In6IrTeSe (P-62c)

This crystal was built from Sc6IrTe2 (P-62m) by replacing 50% of the Te by Se in an ordered pattern, then replacing Sc by In.

Structure relaxed by r2SCAN in the program VASP. Relaxed separately: PBEsol (VASP) and the machine-learned potential PET-MAD-S 1.6.

Computing times, on virtual CPUs of a shared Intel Xeon server
Method | k-points | One run
r2SCAN (VASP) | 5×5×5 | 3.1 min on 16 CPUs
PBEsol (VASP) | 5×5×5 | 3.4 min on 12 CPUs
PET-MAD-S 1.6 | n/a | under 1 s on 1 CPU
One run is the wall time to compute the 18-atom cell from scratch, at fixed geometry with those k-points, plus any analysis of its bands, orbitals and charges, which differs between methods.

A machine-learned potential finds that this structure, once disturbed, distorts and gains at least 9 meV per atom. The density of states is a broadened average over interpolated bands, and can be 20% or more from the value at the Fermi level itself.

Property | Method and value
Formation energy (eV/atom) | r2SCAN gives −0.175, PBEsol gives −0.126, PET-MAD-S 1.6 gives −0.199
Volume per atom (Å³) | r2SCAN gives 25.22, PBEsol gives 24.18, PET-MAD-S 1.6 gives 24.73
Density of states within 0.4 eV of E_F (states/eV per atom) | r2SCAN gives 0.40, PBEsol gives 0.39

It has no band gap in r2SCAN, and the states at the Fermi level are mainly In p, In s and Ir d.

At 0 K, PET-MAD-S 1.6 finds it unstable against strain.

The crystal is hexagonal (P-62c). Its primitive cell in POSCAR format:
In6IrTeSe
1.0
0 0 -8.8949
3.838 -6.6477 0
-3.838 -6.6477 0
In Se Te Ir
12 2 2 2
Direct
0 0.3681 0.6319
0.5 0.3681 0.6319
0 0 0.3681
0.5 0 0.3681
0 0.6319 0
0.5 0.6319 0
0.75 0.7716 0.2436
0.25 0.7564 0.2284
0.75 0.9848 0.7716
0.25 0.0152 0.7564
0.75 0.2436 0.9848
0.25 0.2284 0.0152
0.75 0.6667 0.6667
0.25 0.3333 0.3333
0.25 0.6667 0.6667
0.75 0.3333 0.3333
0 0 0
0.5 0 0